Relaxed structures from a DFT study of Se on N's site in Si3N4 (P31c)

They can include metastable forms and reference structures, such as a clean host or a free molecule. Learned potentials proposed many of the starting structures, and made any amorphous part.

A periodic cell (N95SeSi72, charge -4, atomic moments summing to 0.4 μB), relaxed in r2SCAN:
168
Lattice="0 13.4278 0 11.6288 6.7139 0 -3.8763 6.7139 -11.2395" pbc="T T T"
Si -2.337 10.512 -11.232
Se 3.942 16.128 -11.212
Si -1.297 16.845 -11.231
Si 2.521 23.585 -11.236
N 5.343 13.344 -11.063
N 1.06 15.537 -11.062
Si 6.229 16.976 -11.101
N -2.618 8.812 -10.997
N 1.241 11.321 -11.018
N -2.464 13.396 -11.027
N -2.611 17.986 -11.021
N 1.413 20.147 -11.022
N 5.083 22.287 -11.02
Si 5.118 18.742 -9.928
N 6.667 19.843 -9.763
N 2.723 9.354 -9.703
N -1.685 11.098 -9.702
N 2.854 13.135 -9.704
N -1.193 16.019 -9.686
N -1.024 19.821 -9.706
N 6.065 24.533 -9.708
Si 1.317 12.312 -9.598
Si -1.652 12.833 -9.606
Si 6.134 12.844 -9.609
N -0.017 13.41 -9.579
N 7.778 13.383 -9.593
Si 0.285 15.119 -9.596
Si 8.078 15.093 -9.592
N 6.626 15.945 -9.636
N 2.037 17.847 -9.605
Si -2.541 18.985 -9.604
Si 2.251 19.564 -9.601
N 3.849 20.141 -9.553
Si 4.18 21.791 -9.605
N 0 8.95 -8.735
N 7.731 22.357 -8.737
N 3.855 15.653 -8.456
Si 7.468 20.645 -8.488
Si -0.227 7.257 -8.433
Si 1.576 9.597 -8.436
Si -1.354 9.975 -8.431
Si 3.647 13.968 -8.387
Si -2.334 16.293 -8.424
Si 5.459 16.346 -8.421
Si 2.498 16.723 -8.374
Si 6.389 23.398 -8.442
N -2.604 8.8 -8.205
N 1.204 11.289 -8.211
N -2.486 13.434 -8.223
N 5.294 13.424 -8.212
N 1.226 15.521 -8.204
N -2.671 17.984 -8.209
N 5.059 18.008 -8.209
N 1.407 20.182 -8.205
N 5.105 22.262 -8.216
N -1.035 7.01 -6.893
N 2.174 9.029 -6.89
N -1.165 10.798 -6.893
N 6.586 10.803 -6.918
N 2.795 13.659 -6.884
N -1.714 15.73 -6.888
N 6.1 15.738 -6.873
N 2.674 17.567 -6.851
N 6.71 20.436 -6.911
Si 2.236 7.287 -6.794
Si 0.305 11.721 -6.789
Si 8.059 11.721 -6.792
N -0.029 13.417 -6.779
N 7.746 13.42 -6.794
Si -1.663 13.995 -6.8
Si 6.118 14.014 -6.793
Si 1.296 14.536 -6.781
Si 9.063 14.541 -6.781
Si 4.187 18.443 -6.812
N 3.86 20.144 -6.758
Si 5.178 21.25 -6.813
N 3.868 11.178 -5.94
N -0.024 17.894 -5.918
N 7.746 17.904 -5.92
Si -0.239 6.155 -5.613
Si 2.519 10.149 -5.619
Si 5.447 10.528 -5.642
Si 3.646 12.862 -5.613
Si -1.38 16.86 -5.603
Si 6.389 16.867 -5.615
Si 9.315 17.249 -5.616
Si 1.549 17.252 -5.598
Si 7.511 19.595 -5.628
N 1.406 6.694 -5.4
N 5.078 8.842 -5.424
N 1.234 11.306 -5.398
N 8.986 11.319 -5.409
N 5.282 13.406 -5.415
N 1.192 15.556 -5.395
N 8.958 15.562 -5.398
N 5.111 18.029 -5.396
N 9.159 20.113 -5.407
N -1.178 2.619 -4.084
N -1.047 6.41 -4.091
N 2.722 9.33 -4.09
N 6.059 11.119 -4.144
N 2.837 13.114 -4.084
N 6.594 16.06 -4.074
N 2.157 17.831 -4.064
N 9.944 17.831 -4.091
N 6.715 19.85 -4.096
Si 2.237 6.139 -3.979
N 3.869 6.716 -3.974
Si 4.208 8.417 -3.983
Si 1.304 12.303 -3.972
Si 6.113 12.847 -3.976
N -0.014 13.425 -3.973
N 7.741 13.431 -4.01
Si 0.287 15.135 -3.959
Si 8.059 15.124 -3.966
Si 5.188 19.021 -3.978
Si 9.978 19.569 -3.973
Si 9.042 12.284 -3.942
N 0.006 8.951 -3.15
N 7.75 8.98 -3.111
N 3.859 15.68 -3.143
Si -0.237 7.263 -2.813
Si 7.516 7.295 -2.806
Si 1.576 9.59 -2.809
Si 6.401 10.072 -2.784
Si 3.641 13.993 -2.811
Si 5.436 16.312 -2.804
Si 2.514 16.7 -2.797
Si 10.287 16.699 -2.815
Si 9.346 9.632 -2.724
N 1.412 6.742 -2.602
N 5.141 8.825 -2.609
N 1.209 11.276 -2.598
N 8.932 11.3 -2.579
N 5.285 13.523 -2.638
N 1.269 15.511 -2.6
N 9.009 15.559 -2.603
N 5.067 18.003 -2.599
N 9.158 20.158 -2.592
N 6.344 11.163 -1.467
N 2.719 4.069 -1.262
N 6.659 6.923 -1.321
N 2.179 9.016 -1.28
N 10.201 9.006 -1.348
N 7.74 13.507 -1.253
N 2.856 13.715 -1.278
N 10.61 13.758 -1.287
N 6.02 15.759 -1.265
N 10.479 17.504 -1.278
Si 4.18 5.003 -1.167
N 3.851 6.694 -1.184
Si 2.228 7.281 -1.164
Si 10.045 7.322 -1.188
Si 5.169 7.823 -1.186
Si 0.33 11.697 -1.155
N 0.029 13.384 -1.163
Si 6.131 13.998 -1.183
Si 1.319 14.534 -1.157
Si 9.056 14.551 -1.169
Si 8.072 11.698 -0.946
N 0.005 4.455 -0.294
N 3.907 11.159 -0.268
N 7.747 17.91 -0.305
Si 7.541 6.186 -0.016
Si 5.595 10.491 -0.007
Si 3.683 12.837 -0.003
Si 11.373 12.84 -0.002
Si 9.318 17.252 0.001

A periodic cell (N47SeSi36, charge -1), relaxed in r2SCAN:
84
Lattice="3.8763 -6.7139 5.6197 -7.7525 0 5.6197 -3.8763 -6.7139 -5.6197" pbc="T T T"
N -3.752 -6.686 -4.118
N -2.579 -8.822 -2.666
N -6.355 -6.593 -2.581
N -2.575 -4.606 -2.612
Si -4.072 -8.19 -1.925
N -1.565 -11.189 -1.339
N -8.772 -6.369 -1.285
N -1.027 -6.406 -1.276
N -5.623 -4.328 -1.257
N -1.161 -2.622 -1.302
N -3.937 -6.61 -1.19
Si -5.551 -6.036 -1.161
Si -2.572 -5.605 -1.19
Si -2.356 -2.899 -0.062
Si -1.144 -10.148 -0.032
Si -6.23 -9.623 -0.026
Si -7.952 -7.242 -0.032
Si -0.227 -7.247 0.009
Si -5.245 -3.225 0.001
Se -3.036 -9.095 0.183
N -6.33 -6.7 0.219
N -2.709 -4.59 0.172
N -5.659 -9.018 1.531
N -8.724 -7.001 1.502
N -5.03 -4.06 1.523
N -1.813 -2.436 1.468
Si 0.375 -11.748 1.637
N -1.081 -10.829 1.576
Si -10.234 -7.828 1.564
Si -5.533 -7.291 1.635
N -1.009 -6.98 1.555
Si -3.59 -5.011 1.606
N -3.915 -6.694 1.683
Si -2.538 -7.724 1.812
Si -1.443 -0.768 1.91
N -3.884 -11.125 2.493
N -7.726 -4.477 2.49
N 0.021 -4.469 2.527
Si -1.428 -3.519 2.746
Si -4.089 -12.82 2.792
Si -2.29 -10.499 2.798
Si -5.254 -10.131 2.797
Si -7.966 -6.163 2.81
Si -6.164 -3.815 2.803
Si 1.596 -3.796 2.818
Si -9.072 -3.442 2.796
Si -0.184 -6.147 2.852
N -6.507 -11.308 3.012
N -6.331 -6.7 3.041
N 1.429 -6.733 3.049
N -2.639 -4.712 2.988
N -6.53 -2.136 3.026
N -2.605 -8.803 3.128
N -5.032 -9.311 4.327
N -5.551 -4.407 4.328
N -1.334 -2.708 4.26
Si -6.438 -12.304 4.432
N -0.996 -6.386 4.38
Si -7.436 -1.712 4.44
Si -3.561 -8.411 4.501
N -3.876 -6.722 4.483
Si 2.269 -6.204 4.494
Si -5.501 -6.137 4.455
Si -2.549 -5.61 4.463
N -7.72 -8.927 5.311
N -0.033 -8.927 5.255
N -3.904 -2.223 5.295
Si -6.147 -9.572 5.611
Si -5.228 -3.28 5.605
Si -0.142 -7.241 5.657
N -6.567 -11.244 5.793
N -6.33 -6.726 5.847
N -2.709 -4.588 5.831
N -6.5 -2.134 5.798
N -2.658 -8.818 5.889
N 1.502 -6.79 5.9
N -5.532 -9.026 7.141
N -5.043 -4.099 7.135
N -1.02 -6.996 7.158
Si -2.547 -7.812 7.283
Si -5.502 -7.29 7.273
N -3.878 -6.709 7.277
Si -3.582 -5.011 7.262
N -3.845 -6.737 10.038

A periodic cell (N95SeSi72, charge -1), relaxed in r2SCAN:
168
Lattice="0 13.4278 0 11.6288 6.7139 0 -3.8763 6.7139 -11.2395" pbc="T T T"
Si -2.27 10.539 -11.226
Si 3.671 12.898 -11.216
Si -1.357 16.858 -11.231
Si 7.521 19.589 -11.238
Si 2.527 23.627 -11.225
N -2.7 8.855 -11.027
N 1.252 11.348 -10.998
N -2.46 13.404 -11.013
N 5.318 13.421 -11.015
N 1.17 15.543 -11.02
Se 4.7 17.738 -11.042
N -2.639 18.003 -11.013
N 1.405 20.149 -10.995
N 5.093 22.291 -11.02
N 2.723 9.361 -9.705
N -1.669 11.111 -9.698
N 2.866 13.144 -9.681
N -1.161 16.035 -9.701
N 6.655 15.995 -9.662
N 2.119 17.824 -9.689
N 6.743 19.849 -9.687
N -1.037 19.85 -9.709
N 6.073 24.546 -9.71
Si 1.333 12.326 -9.573
Si -1.625 12.847 -9.593
Si 6.132 12.856 -9.58
N 0 13.425 -9.573
N 7.772 13.405 -9.598
Si 0.31 15.122 -9.58
Si 8.111 15.088 -9.559
Si -2.55 19.003 -9.6
Si 2.234 19.561 -9.593
Si 4.187 21.866 -9.601
N 3.862 20.174 -9.53
Si 5.216 19.101 -9.418
N 0.017 8.958 -8.747
N 3.895 15.683 -8.698
N 7.764 22.379 -8.748
Si -0.219 7.27 -8.431
Si 1.584 9.612 -8.425
Si -1.327 9.99 -8.419
Si 3.683 13.99 -8.392
Si -2.297 16.316 -8.429
Si 5.485 16.312 -8.395
Si 2.522 16.701 -8.418
Si 7.559 20.704 -8.415
Si 6.411 23.414 -8.441
N -2.585 8.818 -8.201
N 1.221 11.298 -8.199
N -2.439 13.444 -8.203
N 5.322 13.456 -8.188
N 1.259 15.527 -8.201
N -2.66 17.996 -8.221
N 1.418 20.158 -8.204
N 5.135 22.253 -8.222
N 5.156 18.014 -8.096
N -1.011 7.022 -6.898
N 2.19 9.021 -6.9
N -1.152 10.83 -6.903
N 6.593 10.801 -6.917
N 2.883 13.742 -6.862
N -1.675 15.733 -6.908
N 6.082 15.723 -6.859
N 2.721 17.516 -6.881
N 6.736 20.455 -6.895
Si 2.259 7.288 -6.795
Si 0.326 11.732 -6.777
Si 8.064 11.728 -6.805
N 0.018 13.43 -6.771
N 7.773 13.426 -6.82
Si -1.611 14.005 -6.782
Si 1.348 14.54 -6.768
Si 9.083 14.545 -6.772
N 3.884 20.12 -6.781
Si 5.191 21.251 -6.803
Si 6.131 13.973 -6.708
Si 4.193 18.42 -6.725
N 3.844 11.193 -5.988
N 0.016 17.899 -5.956
N 7.754 17.917 -5.928
Si 5.402 10.526 -5.673
Si -0.187 6.162 -5.643
Si 2.519 10.158 -5.628
Si 3.733 12.88 -5.583
Si -1.337 16.865 -5.641
Si 6.413 16.865 -5.598
Si 1.572 17.243 -5.613
Si 9.333 17.271 -5.628
Si 7.534 19.599 -5.61
N 9.03 11.317 -5.457
N 1.446 6.688 -5.412
N 5.04 8.828 -5.443
N 1.232 11.301 -5.387
N 1.215 15.56 -5.392
N 8.988 15.596 -5.417
N 9.182 20.122 -5.401
N 5.371 13.337 -5.324
N 5.122 18.009 -5.35
N -1.159 2.615 -4.111
N -0.96 6.412 -4.114
N 2.711 9.327 -4.098
N 5.95 10.99 -4.142
Si 9.139 12.328 -4.056
N 2.856 13.119 -4.082
N 7.867 13.477 -4.11
N 6.619 16.07 -4.061
N 2.158 17.828 -4.077
N 9.959 17.829 -4.095
N 6.726 19.844 -4.08
Si 2.235 6.127 -3.975
N 3.859 6.688 -3.988
Si 4.166 8.383 -4.015
Si 1.33 12.306 -3.974
N 0.005 13.425 -3.965
Si 0.308 15.129 -3.976
Si 8.094 15.143 -3.995
Si 5.196 19.025 -3.955
Si 10.005 19.558 -3.979
Si 6.31 12.662 -3.694
N 3.862 15.7 -3.151
N 7.764 8.943 -3.089
N 0.011 8.951 -3.112
Si 6.319 9.901 -2.865
Si -0.218 7.263 -2.807
Si 7.538 7.259 -2.792
Si 1.583 9.6 -2.81
Si 9.338 9.636 -2.818
Si 3.657 14.008 -2.826
Si 5.442 16.331 -2.813
Si 2.515 16.707 -2.808
Si 10.289 16.703 -2.813
N 9.034 11.32 -2.673
N 1.424 6.734 -2.584
N 5.1 8.712 -2.628
N 1.223 11.285 -2.59
N 5.272 13.547 -2.565
N 1.242 15.545 -2.591
N 9.014 15.56 -2.596
N 5.09 18.022 -2.574
N 9.167 20.116 -2.589
Si 7.556 11.959 -1.908
N 10.065 8.96 -1.355
N 6.417 10.714 -1.35
N 2.731 4.081 -1.268
N 6.728 7.017 -1.256
N 2.192 9.021 -1.274
N 10.59 13.728 -1.275
N 2.848 13.757 -1.277
N 10.477 17.526 -1.281
Si 4.197 5.008 -1.153
Si 10.02 7.246 -1.192
Si 2.244 7.288 -1.161
Si 5.183 7.809 -1.162
Si 0.33 11.707 -1.165
N 0.02 13.399 -1.162
N 7.689 13.543 -1.153
Si 1.313 14.543 -1.175
Si 9.053 14.559 -1.172
N 6.005 15.817 -1.246
N 3.863 6.696 -1.148
Si 6.067 14.103 -1.137
N 0.036 4.477 -0.301
N 3.844 11.199 -0.287
N 7.764 17.927 -0.298
Si 10.474 9.985 -0.027
Si 5.403 10.512 -0.009
Si 3.65 12.89 -0.002
Si 9.333 17.26 -0.002

A periodic cell (N47SeSi36, charge -3), relaxed in r2SCAN:
84
Lattice="3.8763 -6.7139 5.6197 -7.7525 0 5.6197 -3.8763 -6.7139 -5.6197" pbc="T T T"
N -3.838 -6.666 -4.035
N -2.637 -8.817 -2.789
N -6.285 -6.625 -2.637
N -2.599 -4.566 -2.645
N -5.11 -9.016 -1.465
N -1.506 -11.04 -1.361
Si -3.408 -8.437 -1.279
N -8.779 -6.459 -1.264
N -0.976 -6.317 -1.304
N -1.125 -2.597 -1.322
N -3.782 -6.689 -1.22
Si -5.414 -6.143 -1.194
Si -2.524 -5.54 -1.213
N -5.428 -4.395 -1.233
Si -5.924 -9.666 -0.011
Si -7.89 -7.283 -0.019
Si -0.232 -7.194 0.008
Si -5.181 -3.243 0.012
Si -2.281 -2.834 -0.038
Si -1.862 -9.69 0.093
Se -3.878 -10.948 0.185
N -6.262 -6.697 0.199
N -2.634 -4.531 0.179
Si -10.265 -7.779 1.532
N -8.725 -6.967 1.491
N -1.003 -6.895 1.533
N -4.973 -4.079 1.535
N -1.643 -2.282 1.471
Si 0.269 -11.65 1.601
N -1.181 -10.758 1.585
N -5.593 -8.973 1.609
Si -5.447 -7.263 1.631
N -3.795 -6.746 1.625
Si -3.494 -5.03 1.608
Si -1.584 -0.548 1.605
Si -2.422 -7.951 1.673
N -7.722 -4.422 2.445
N 0.035 -4.411 2.502
Si -7.941 -6.111 2.772
Si -0.203 -6.09 2.813
Si -6.14 -3.799 2.784
Si 1.643 -3.781 2.797
Si -9.093 -3.403 2.757
Si -1.316 -3.358 2.792
Si -4.067 -12.829 2.862
N -3.851 -11.133 2.94
Si -2.25 -10.499 2.905
Si -5.221 -10.096 2.884
N -6.459 -11.318 2.985
N -6.293 -6.609 2.992
N 1.444 -6.636 3.011
N -2.58 -4.576 2.993
N -6.507 -2.114 2.997
N -2.637 -8.822 3.164
N -1.075 -6.497 4.276
N -5.538 -4.36 4.316
Si -6.412 -12.28 4.441
N -5.139 -9.21 4.389
N -3.883 -6.694 4.446
Si -5.493 -6.091 4.437
Si 2.308 -6.026 4.413
Si -2.555 -5.591 4.407
Si -7.398 -1.673 4.409
Si -3.597 -8.394 4.51
N 0.018 -8.892 5.325
N -3.74 -2.24 5.325
N -7.92 -8.87 5.358
Si -6.348 -9.526 5.61
Si -0.178 -7.171 5.607
Si -5.111 -3.239 5.583
N -6.411 -2.066 5.741
N -6.556 -11.239 5.805
N 1.514 -6.772 5.762
N -6.323 -6.689 5.815
N -2.786 -4.584 5.76
N -2.627 -8.827 5.875
N -5.62 -8.982 7.137
N -5.018 -4.081 7.107
Si -5.512 -7.254 7.249
N -0.988 -6.976 7.165
Si -3.558 -4.991 7.233
Si -2.524 -7.798 7.259
N -3.866 -6.703 7.254
N -3.837 -6.696 10.035

A periodic cell (N47SeSi36, atomic moments summing to 0.5 μB), relaxed in r2SCAN:
84
Lattice="3.8763 -6.7139 5.6197 -7.7525 0 5.6197 -3.8763 -6.7139 -5.6197" pbc="T T T"
N -3.866 -6.745 -3.973
N -2.634 -8.833 -2.605
N -6.324 -6.654 -2.61
N -2.583 -4.63 -2.582
N -1.45 -11.199 -1.384
N -5.297 -9.159 -1.447
Si -3.735 -8.384 -1.367
N -8.778 -6.388 -1.265
N -1.013 -6.408 -1.258
N -1.16 -2.629 -1.293
N -3.885 -6.698 -1.177
Si -5.522 -6.115 -1.163
N -5.549 -4.389 -1.241
Si -2.54 -5.608 -1.15
Si -1.153 -10.194 -0.005
Si -6.267 -9.566 -0.042
Si -7.986 -7.247 0.003
Si -5.225 -3.254 0.019
Si -2.316 -2.894 -0.029
Si -0.255 -7.249 0.056
N -6.34 -6.734 0.215
N -2.677 -4.579 0.212
Se -3.271 -9.717 0.281
N -5.677 -9.027 1.542
N -8.791 -7.003 1.53
N -5.029 -4.086 1.538
N -1.689 -2.311 1.479
N -1.086 -10.868 1.608
Si -10.301 -7.85 1.613
Si -5.522 -7.295 1.645
N -0.973 -6.907 1.597
Si -3.577 -5.029 1.631
Si -1.636 -0.573 1.628
Si 0.363 -11.774 1.681
Si -2.486 -7.772 1.665
N -3.895 -6.721 1.659
N -7.74 -4.483 2.486
N -3.866 -11.155 2.597
N 0.016 -4.418 2.615
Si -4.094 -12.849 2.827
Si -5.255 -10.139 2.826
Si -7.976 -6.166 2.821
Si -6.173 -3.83 2.808
Si 1.622 -3.819 2.833
Si -9.084 -3.451 2.804
Si -1.414 -3.433 2.765
Si -2.265 -10.51 2.856
Si -0.184 -6.112 2.882
N -6.496 -11.326 3.016
N -6.337 -6.695 3.031
N 1.434 -6.711 3.034
N -2.638 -4.626 3.005
N -6.531 -2.143 3.031
N -2.599 -8.813 3.078
N -5.048 -9.302 4.345
N -5.579 -4.413 4.343
Si -6.439 -12.312 4.441
N -1.024 -6.384 4.38
Si 2.299 -6.187 4.424
Si -2.566 -5.588 4.447
Si -3.549 -8.401 4.464
N -3.879 -6.708 4.467
Si -5.515 -6.147 4.456
Si -7.431 -1.734 4.451
N -0.003 -8.933 5.31
N -3.952 -2.215 5.302
N -7.775 -8.938 5.352
Si -6.175 -9.58 5.63
Si -0.213 -7.244 5.635
Si -5.256 -3.288 5.617
N -6.589 -11.278 5.823
N -6.333 -6.753 5.839
N 1.436 -6.711 5.822
N -2.694 -4.551 5.81
N -6.54 -2.154 5.847
N -2.634 -8.82 5.862
N -5.04 -4.098 7.139
N -5.555 -9.034 7.158
N -1.018 -6.998 7.169
Si -2.552 -7.825 7.277
Si -5.504 -7.294 7.259
N -3.873 -6.707 7.273
Si -3.563 -5.003 7.252
N -3.838 -6.759 10.086

A periodic cell (N47SeSi36, charge +1), relaxed in HSE06:
84
Lattice="3.8763 -6.7139 5.6197 -7.7525 0 5.6197 -3.8763 -6.7139 -5.6197" pbc="T T T"
N -3.871 -6.753 -3.973
N -2.664 -8.852 -2.65
N -6.33 -6.653 -2.603
N -2.565 -4.624 -2.592
N -1.538 -11.196 -1.365
N -5.192 -9.235 -1.41
Si -3.73 -8.329 -1.434
N -8.784 -6.365 -1.264
N -1.036 -6.429 -1.266
N -1.165 -2.616 -1.29
N -3.896 -6.66 -1.195
Si -5.534 -6.099 -1.161
Si -2.542 -5.583 -1.153
N -5.567 -4.38 -1.242
Si -0.981 -10.256 -0.032
Si -6.226 -9.564 -0.034
Si -7.983 -7.244 -0.004
Si -0.214 -7.25 0.012
Si -5.228 -3.25 0.021
Si -2.32 -2.876 -0.025
N -6.333 -6.736 0.216
N -2.68 -4.565 0.213
Se -2.985 -9.314 0.354
N -5.61 -9.019 1.527
N -8.794 -6.992 1.52
N -1.022 -6.991 1.542
N -5.035 -4.083 1.535
N -1.696 -2.31 1.495
N -1.094 -10.872 1.606
Si -10.297 -7.85 1.587
Si -5.524 -7.288 1.648
Si -3.58 -4.996 1.635
Si -1.648 -0.574 1.628
Si 0.349 -11.785 1.705
N -3.89 -6.694 1.678
Si -2.532 -7.728 1.857
N -3.861 -11.152 2.542
N -7.736 -4.483 2.502
N 0.01 -4.462 2.548
Si -4.099 -12.839 2.816
Si -5.233 -10.139 2.811
Si -7.982 -6.163 2.817
Si -0.208 -6.147 2.833
Si -6.171 -3.826 2.81
Si 1.601 -3.836 2.802
Si -1.389 -3.453 2.755
Si -9.068 -3.438 2.809
Si -2.275 -10.527 2.852
N -6.494 -11.311 3.01
N -6.342 -6.698 3.035
N 1.412 -6.725 3.017
N -2.626 -4.63 3.005
N -6.536 -2.143 3.035
N -2.598 -8.827 3.153
N -5.022 -9.329 4.348
N -1.034 -6.402 4.346
N -5.553 -4.408 4.332
Si -6.456 -12.309 4.423
Si 2.267 -6.199 4.417
Si -5.505 -6.136 4.45
Si -7.433 -1.726 4.447
Si -3.556 -8.411 4.523
N -3.874 -6.713 4.474
Si -2.563 -5.582 4.453
N -7.714 -8.923 5.312
N -0.011 -8.934 5.308
N -3.913 -2.212 5.301
Si -6.144 -9.563 5.625
Si -0.228 -7.251 5.627
Si -5.228 -3.281 5.603
N -6.715 -11.24 5.788
N -6.325 -6.734 5.841
N 1.422 -6.726 5.82
N -2.672 -4.544 5.815
N -6.51 -2.14 5.82
N -2.631 -8.821 5.894
N -5.53 -9.031 7.15
N -5.034 -4.094 7.131
N -1.024 -6.988 7.162
Si -3.558 -4.997 7.246
Si -2.548 -7.818 7.294
Si -5.493 -7.29 7.257
N -3.869 -6.699 7.276
N -3.858 -6.75 10.076

A periodic cell (N47SeSi36, net moment 1 μB), relaxed in HSE06:
84
Lattice="3.8763 -6.7139 5.6197 -7.7525 0 5.6197 -3.8763 -6.7139 -5.6197" pbc="T T T"
N -3.786 -6.729 -4.02
N -2.591 -8.857 -2.653
N -6.323 -6.635 -2.568
N -2.554 -4.618 -2.586
Si -3.922 -8.245 -1.716
N -1.537 -11.212 -1.331
N -8.758 -6.382 -1.261
N -1.018 -6.428 -1.255
N -1.143 -2.628 -1.279
N -3.907 -6.616 -1.164
Si -2.538 -5.594 -1.153
N -5.587 -4.351 -1.242
Si -5.531 -6.061 -1.138
Si -1.077 -10.194 -0.021
Si -6.218 -9.615 -0.003
Si -7.951 -7.258 -0.002
Si -0.207 -7.261 0.027
Si -5.217 -3.244 0.024
Si -2.311 -2.894 -0.022
Se -3.012 -9.183 0.249
N -6.318 -6.727 0.234
N -2.672 -4.58 0.216
N -5.62 -9.03 1.548
N -8.741 -7.005 1.526
N -5.019 -4.085 1.539
N -1.71 -2.387 1.505
N -1.078 -10.856 1.595
Si -10.241 -7.855 1.586
N -1 -6.998 1.567
Si -3.572 -5.016 1.635
Si 0.379 -11.768 1.683
Si -5.516 -7.301 1.658
N -3.893 -6.702 1.697
Si -2.526 -7.735 1.834
Si -1.528 -0.674 1.781
N -3.857 -11.152 2.524
N -7.716 -4.491 2.513
N 0.033 -4.487 2.563
Si -4.077 -12.84 2.821
Si -2.273 -10.519 2.827
Si -5.225 -10.148 2.819
Si -7.96 -6.172 2.831
Si -6.152 -3.837 2.821
Si 1.616 -3.836 2.829
Si -1.392 -3.515 2.771
Si -9.051 -3.448 2.818
Si -0.179 -6.167 2.865
N -6.481 -11.324 3.028
N -2.615 -4.698 3.011
N -6.518 -2.156 3.041
N -2.596 -8.825 3.139
N -6.323 -6.709 3.055
N 1.438 -6.745 3.061
N -5.534 -4.422 4.345
N -1.332 -2.65 4.255
Si -6.426 -12.317 4.449
N -5.011 -9.335 4.354
N -0.993 -6.409 4.389
Si -3.543 -8.426 4.522
N -3.86 -6.733 4.495
Si -5.488 -6.151 4.47
Si 2.289 -6.22 4.484
Si -2.539 -5.616 4.479
Si -7.413 -1.732 4.456
N -7.703 -8.938 5.327
N 0.003 -8.941 5.308
N -3.893 -2.233 5.325
Si -6.132 -9.582 5.635
Si -5.21 -3.299 5.622
Si -0.161 -7.259 5.669
N -6.609 -11.256 5.811
N -2.682 -4.586 5.843
N -6.482 -2.149 5.818
N -2.622 -8.826 5.9
N 1.496 -6.787 5.9
N -6.313 -6.745 5.863
N -5.027 -4.12 7.148
N -5.516 -9.039 7.161
N -1.004 -7.005 7.181
Si -2.53 -7.828 7.302
Si -5.484 -7.303 7.286
N -3.858 -6.721 7.297
Si -3.556 -5.023 7.275
N -3.829 -6.756 10.079

A periodic cell (N47SeSi36, charge -1), relaxed in HSE06:
84
Lattice="3.8763 -6.7139 5.6197 -7.7525 0 5.6197 -3.8763 -6.7139 -5.6197" pbc="T T T"
N -3.752 -6.69 -4.116
N -2.585 -8.826 -2.666
N -6.355 -6.587 -2.583
N -2.568 -4.605 -2.615
Si -4.067 -8.186 -1.917
N -1.56 -11.195 -1.34
N -8.775 -6.371 -1.288
N -1.031 -6.411 -1.278
N -5.623 -4.324 -1.263
N -1.16 -2.62 -1.301
N -3.937 -6.605 -1.186
Si -5.553 -6.032 -1.16
Si -2.571 -5.6 -1.19
Si -2.355 -2.891 -0.061
Si -1.143 -10.152 -0.032
Si -6.225 -9.618 -0.024
Si -0.231 -7.25 0.008
Si -7.955 -7.244 -0.033
Si -5.242 -3.224 -0.001
Se -3.026 -9.106 0.211
N -6.331 -6.704 0.217
N -2.713 -4.582 0.171
N -5.651 -9.015 1.53
N -8.725 -7 1.502
N -5.035 -4.065 1.518
N -1.804 -2.435 1.472
Si 0.373 -11.749 1.639
N -1.086 -10.832 1.572
Si -10.233 -7.832 1.564
Si -5.532 -7.288 1.635
N -1.011 -6.981 1.554
Si -3.591 -5.008 1.604
N -3.914 -6.691 1.685
Si -2.54 -7.725 1.808
Si -1.446 -0.765 1.909
N -3.885 -11.126 2.491
N -7.727 -4.477 2.493
N 0.023 -4.472 2.535
Si -1.424 -3.524 2.748
Si -4.092 -12.818 2.792
Si -2.294 -10.503 2.792
Si -5.249 -10.128 2.798
Si -7.97 -6.159 2.811
Si -6.165 -3.82 2.802
Si 1.596 -3.8 2.822
Si -9.067 -3.437 2.797
Si -0.19 -6.147 2.852
N -6.5 -11.309 3.01
N -6.333 -6.692 3.038
N 1.425 -6.727 3.048
N -2.635 -4.717 2.987
N -6.536 -2.141 3.021
N -2.609 -8.807 3.123
N -5.033 -9.31 4.33
N -5.549 -4.408 4.327
N -1.322 -2.711 4.263
Si -6.44 -12.303 4.433
N -0.999 -6.392 4.379
Si -7.434 -1.713 4.438
Si -3.561 -8.413 4.5
N -3.877 -6.723 4.483
Si 2.268 -6.21 4.495
Si -5.503 -6.139 4.454
Si -2.549 -5.613 4.464
N -7.725 -8.928 5.314
N -0.032 -8.925 5.258
N -3.9 -2.223 5.299
Si -6.151 -9.565 5.613
Si -5.221 -3.282 5.604
Si -0.144 -7.243 5.658
N -6.579 -11.237 5.79
N -6.332 -6.733 5.845
N -2.712 -4.583 5.828
N -6.491 -2.132 5.793
N -2.654 -8.816 5.887
N 1.5 -6.798 5.898
N -5.532 -9.022 7.141
N -5.046 -4.102 7.134
N -1.022 -6.992 7.157
Si -2.547 -7.812 7.281
Si -5.504 -7.287 7.274
N -3.878 -6.708 7.275
Si -3.581 -5.01 7.262
N -3.844 -6.738 10.037
